Relaxed structures: Mo3Al2C

In Mo3Al2C, one Al atom in 8 was replaced by Si or Cd. All runs used one cell of 24 atoms, in which the atoms and the lattice relaxed.

Si substituting for Al in Mo3Al2C (P4132), 1 in 8, relaxed in r2SCAN:
{"group": "R3", "cell": {"a": 9.709, "c": 11.763}, "sites": [["Al", "3a", 0, 0, 0.6874], ["Al", "9b", 0.0463, 0.5921, 0.7744], ["Al", "9b", 0.1231, 0.7429, 0.3138], ["C", "3a", 0, 0, 0.3741], ["C", "9b", 0.0896, 0.4181, 0.5297], ["Mo", "9b", 0.0109, 0.8347, 0.8833], ["Mo", "9b", 0.0502, 0.1911, 0.4928], ["Mo", "9b", 0.1016, 0.3534, 0.7046], ["Mo", "9b", 0.1893, 0.0463, 0.257], ["Si", "3a", 0, 0, 0.0714]]}

Si substituting for Al in Mo3Al2C (P4132), 1 in 8, relaxed in PBEsol:
{"group": "R3", "cell": {"a": 9.662, "c": 11.714}, "sites": [["Al", "3a", 0, 0, 0.6883], ["Al", "9b", 0.0454, 0.5913, 0.7743], ["Al", "9b", 0.1239, 0.744, 0.3143], ["C", "3a", 0, 0, 0.3739], ["C", "9b", 0.0895, 0.418, 0.5301], ["Mo", "9b", 0.0103, 0.8344, 0.883], ["Mo", "9b", 0.0503, 0.1909, 0.4924], ["Mo", "9b", 0.1011, 0.353, 0.7046], ["Mo", "9b", 0.1896, 0.0462, 0.257], ["Si", "3a", 0, 0, 0.0712]]}

Si substituting for Al in Mo3Al2C (P4132), 1 in 8, relaxed in HSE06:
{"group": "R3", "cell": {"a": 9.665, "c": 11.683}, "sites": [["Al", "3a", 0, 0, 0.6886], ["Al", "9b", 0.0458, 0.5914, 0.7745], ["Al", "9b", 0.124, 0.744, 0.3147], ["C", "3a", 0, 0, 0.3736], ["C", "9b", 0.0898, 0.4184, 0.5285], ["Mo", "9b", 0.0115, 0.8353, 0.8842], ["Mo", "9b", 0.0488, 0.1911, 0.4933], ["Mo", "9b", 0.1027, 0.3537, 0.7037], ["Mo", "9b", 0.1893, 0.477, 0.9232], ["Si", "3a", 0, 0, 0.0718]]}

Cd substituting for Al in Mo3Al2C (P4132), 1 in 8, relaxed in r2SCAN:
{"group": "R3", "cell": {"a": 9.718, "c": 11.96}, "sites": [["Al", "3a", 0, 0, 0.679], ["Al", "9b", 0.0448, 0.5908, 0.7726], ["Al", "9b", 0.118, 0.7397, 0.3091], ["C", "3a", 0, 0, 0.3769], ["C", "9b", 0.0042, 0.2503, 0.883], ["Cd", "3a", 0, 0, 0.0614], ["Mo", "9b", 0.018, 0.4275, 0.377], ["Mo", "9b", 0.0562, 0.1913, 0.4905], ["Mo", "9b", 0.1663, 0.6767, 0.531], ["Mo", "9b", 0.196, 0.0619, 0.2644]]}

Cd substituting for Al in Mo3Al2C (P4132), 1 in 8, relaxed in PBEsol:
{"group": "R3", "cell": {"a": 9.67, "c": 11.899}, "sites": [["Al", "3a", 0, 0, 0.6794], ["Al", "9b", 0.0446, 0.5896, 0.7722], ["Al", "9b", 0.1184, 0.7407, 0.3093], ["C", "3a", 0, 0, 0.3768], ["C", "9b", 0.0038, 0.2506, 0.8824], ["Cd", "3a", 0, 0, 0.0613], ["Mo", "9b", 0.0171, 0.4268, 0.3768], ["Mo", "9b", 0.0566, 0.1917, 0.4902], ["Mo", "9b", 0.1656, 0.6755, 0.5319], ["Mo", "9b", 0.1959, 0.0621, 0.2645]]}

Cd substituting for Al in Mo3Al2C (P4132), 1 in 8, relaxed in HSE06:
{"group": "R3", "cell": {"a": 9.663, "c": 11.911}, "sites": [["Al", "3a", 0, 0, 0.6789], ["Al", "9b", 0.0446, 0.5899, 0.7728], ["Al", "9b", 0.117, 0.7395, 0.3094], ["C", "3a", 0, 0, 0.3777], ["C", "9b", 0.0044, 0.2502, 0.8827], ["Cd", "3a", 0, 0, 0.0606], ["Mo", "9b", 0.0184, 0.4272, 0.3768], ["Mo", "9b", 0.0561, 0.1912, 0.4915], ["Mo", "9b", 0.167, 0.677, 0.5295], ["Mo", "9b", 0.1958, 0.061, 0.2649]]}
